Relaxed structures: LuAu2In

In LuAu2In, one In atom in 8 was replaced by Mg, Ga or Ag. All runs used one cell of 32 atoms, in which the atoms and the lattice relaxed.

Mg substituting for In in LuAu2In (Fm-3m), 1 in 8, relaxed in PBE (GPAW):
{"group": "Fm-3m", "cell": {"a": 13.848}, "sites": [["Au", "32f", 0.1205, 0.1205, 0.1205], ["Au", "32f", 0.1263, 0.1263, 0.3737], ["In", "4b", 0, 0, 0.5], ["In", "24d", 0, 0.25, 0.25], ["Lu", "8c", 0.25, 0.25, 0.25], ["Lu", "24e", 0, 0, 0.2521], ["Mg", "4a", 0, 0, 0]]}

Ag substituting for In in LuAu2In (Fm-3m), 1 in 8, relaxed in PBE (GPAW):
{"group": "Fm-3m", "cell": {"a": 13.841}, "sites": [["Ag", "4a", 0, 0, 0], ["Au", "32f", 0.1244, 0.1244, 0.1244], ["Au", "32f", 0.1246, 0.1246, 0.3754], ["In", "4b", 0, 0, 0.5], ["In", "24d", 0, 0.25, 0.25], ["Lu", "8c", 0.25, 0.25, 0.25], ["Lu", "24e", 0, 0, 0.2479]]}
